Relaxed structures: Hf3PtAl3Ge2

One point defect at a time was put into Hf3PtAl3Ge2: Ge-on-Al antisite; Hf vacancy; Pt-on-Hf antisite. The perfect cell has 27 atoms. Its lattice was held, and the atoms relaxed.

Hf3PtAl3Ge2 (P31m), relaxed in r2SCAN:
{"group": "P31m", "cell": {"a": 6.795, "c": 3.867}, "sites": [["Al", "3c", 0, 0.755, 0.5], ["Ge", "2b", "1/3", "2/3", 0.4999], ["Hf", "3c", 0, 0.404, 0.9999], ["Pt", "1a", 0, 0, 0.0002]]}

Hf3PtAl3Ge2 (P31m), relaxed in PBEsol:
{"group": "P31m", "cell": {"a": 6.766, "c": 3.847}, "sites": [["Al", "3c", 0, 0.754, 0.5], ["Ge", "2b", "1/3", "2/3", 0.5], ["Hf", "3c", 0, 0.4058, 0.0001], ["Pt", "1a", 0, 0, 0.9998]]}

A neutral Ge-on-Al antisite in Hf3PtAl3Ge2 (P31m), 27-atom cell, relaxed in r2SCAN:
27
Lattice="-3.3975 5.8847 3.8666 -3.3975 -5.8847 3.8666 6.7951 0 3.8666" pbc="T T T"
Al 0.788 -1.47 1.95
Al -1.639 0 1.878
Al 0.788 1.47 1.95
Hf -1.439 -2.338 3.835
Hf 2.82 0 3.793
Hf -1.439 2.338 3.835
Pt 0.012 0 3.868
Ge -3.415 -1.954 5.804
Ge 3.373 -1.973 5.757
Al 0.85 -1.441 5.768
Al -1.631 0 5.839
Al 0.85 1.441 5.768
Ge -3.415 1.954 5.804
Ge 3.373 1.973 5.757
Ge -0.154 -3.78 5.856
Ge -0.154 3.78 5.856
Hf 1.983 -3.58 7.688
Pt -6.645 0 7.736
Pt 0.166 0 7.709
Hf 2.862 0 7.705
Hf 1.983 3.58 7.688
Hf -1.471 -2.257 7.815
Hf -1.471 2.257 7.815
Hf -3.901 0 7.856
Al 0.881 -1.454 9.663
Ge -1.63 0 9.675
Al 0.881 1.454 9.663

A neutral Ge-on-Al antisite in Hf3PtAl3Ge2 (P31m), 27-atom cell, relaxed in PBEsol:
27
Lattice="-3.383 5.8596 3.8469 -3.383 -5.8596 3.8469 6.766 0 3.8469" pbc="T T T"
Al 0.791 -1.466 1.942
Al 0.791 1.466 1.942
Hf -1.433 -2.343 3.818
Pt -0.004 0 3.847
Hf 2.808 0 3.781
Hf -1.433 2.343 3.818
Ge 3.367 -1.965 5.726
Al 0.855 -1.435 5.737
Al 5.123 0 5.713
Al 0.855 1.435 5.737
Ge 3.367 1.965 5.726
Ge -0.141 -3.772 5.828
Ge -3.397 -1.946 5.774
Al -1.634 0 5.811
Ge -3.397 1.946 5.774
Ge -0.141 3.772 5.828
Hf 1.978 -3.543 7.648
Hf 1.978 3.543 7.648
Pt -6.633 0 7.696
Pt 0.151 0 7.673
Hf 2.856 0 7.665
Hf -1.462 -2.262 7.774
Hf -3.887 0 7.807
Hf -1.462 2.262 7.774
Al 0.876 -1.451 9.613
Ge -1.65 0 9.629
Al 0.876 1.451 9.613

A neutral Hf vacancy in Hf3PtAl3Ge2 (P31m), 27-atom cell, relaxed in r2SCAN:
26
Lattice="-3.3975 5.8847 3.8666 -3.3975 -5.8847 3.8666 6.7951 0 3.8666" pbc="T T T"
Al 0.81 -1.437 1.889
Al -1.649 0 1.902
Al 0.81 1.437 1.889
Hf -1.343 -2.448 3.857
Pt -0.025 0 3.865
Hf -1.343 2.448 3.857
Hf 2.7 0 3.967
Ge 0.001 -3.93 5.821
Ge 3.414 -1.993 5.779
Ge -3.381 -1.935 5.799
Al 0.813 -1.445 5.849
Al -1.678 0 5.804
Al 0.813 1.445 5.849
Ge -3.381 1.935 5.799
Ge 3.414 1.993 5.779
Ge 0.001 3.93 5.821
Hf 2.77 0 7.646
Hf 2.071 -3.504 7.743
Hf -1.42 -2.41 7.729
Pt -6.736 0 7.697
Hf -1.42 2.41 7.729
Hf 2.071 3.504 7.743
Pt -0.072 0 7.766
Al 0.855 -1.424 9.659
Al -1.71 0 9.698
Al 0.855 1.424 9.659

A neutral Hf vacancy in Hf3PtAl3Ge2 (P31m), 27-atom cell, relaxed in PBEsol:
26
Lattice="-3.383 5.8596 3.8469 -3.383 -5.8596 3.8469 6.766 0 3.8469" pbc="T T T"
Al 0.815 -1.434 1.883
Al -1.651 0 1.894
Al 0.815 1.434 1.883
Hf -1.348 -2.434 3.844
Pt -0.028 0 3.848
Hf -1.348 2.434 3.844
Hf 2.701 0 3.934
Ge -0.001 -3.918 5.783
Ge 3.398 -1.98 5.75
Ge -3.372 -1.928 5.777
Al 0.815 -1.446 5.813
Al -1.679 0 5.788
Al 0.815 1.446 5.813
Ge -3.372 1.928 5.777
Ge 3.398 1.98 5.75
Ge -0.001 3.918 5.783
Hf 2.777 0 7.617
Hf 2.053 -3.485 7.697
Hf -1.412 -2.408 7.689
Pt -6.722 0 7.661
Pt -0.048 0 7.724
Hf -1.412 2.408 7.689
Hf 2.053 3.485 7.697
Al 0.855 -1.426 9.614
Al -1.705 0 9.632
Al 0.855 1.426 9.614

A neutral Pt-on-Hf antisite in Hf3PtAl3Ge2 (P31m), 27-atom cell, relaxed in r2SCAN:
27
Lattice="-3.3975 5.8847 3.8666 -3.3975 -5.8847 3.8666 6.7951 0 3.8666" pbc="T T T"
Al 0.749 -1.477 1.952
Al 0.749 1.477 1.952
Pt -0.13 0 3.849
Hf -1.419 -2.469 3.881
Hf -1.419 2.469 3.881
Hf 2.669 0 3.971
Ge 3.376 -1.981 5.744
Al 5.151 0 5.672
Ge 3.376 1.981 5.744
Ge -0.041 -3.921 5.836
Ge -3.434 -1.936 5.797
Al 0.776 -1.456 5.787
Al 0.776 1.456 5.787
Ge -3.434 1.936 5.797
Ge -0.041 3.921 5.836
Al -1.698 0 5.87
Hf 2.82 0 7.597
Hf 2.022 -3.536 7.694
Hf -1.441 -2.358 7.742
Pt -6.582 0 7.72
Hf -1.441 2.358 7.742
Hf 2.022 3.536 7.694
Pt 0.093 0 7.754
Pt -3.45 0 7.876
Al 0.797 -1.472 9.65
Al 0.797 1.472 9.65
Al -1.643 0 9.725

A neutral Pt-on-Hf antisite in Hf3PtAl3Ge2 (P31m), 27-atom cell, relaxed in PBEsol:
27
Lattice="-3.383 5.8596 3.8469 -3.383 -5.8596 3.8469 6.766 0 3.8469" pbc="T T T"
Al 0.769 -1.462 1.936
Al 0.769 1.462 1.936
Pt -0.129 0 3.834
Hf -1.391 -2.474 3.861
Hf 2.66 0 3.947
Hf -1.391 2.474 3.861
Ge 3.37 -1.976 5.717
Al 5.12 0 5.653
Ge 3.37 1.976 5.717
Ge -0.021 -3.911 5.809
Ge -3.402 -1.926 5.768
Al 0.79 -1.449 5.762
Al 0.79 1.449 5.762
Ge -3.402 1.926 5.768
Ge -0.021 3.911 5.809
Al -1.699 0 5.854
Hf 2.825 0 7.568
Hf 2.021 -3.497 7.665
Hf -1.434 -2.366 7.694
Pt -6.594 0 7.671
Pt 0.071 0 7.715
Hf -1.434 2.366 7.694
Hf 2.021 3.497 7.665
Pt -3.635 0 7.833
Al 0.819 -1.459 9.6
Al -1.659 0 9.64
Al 0.819 1.459 9.6
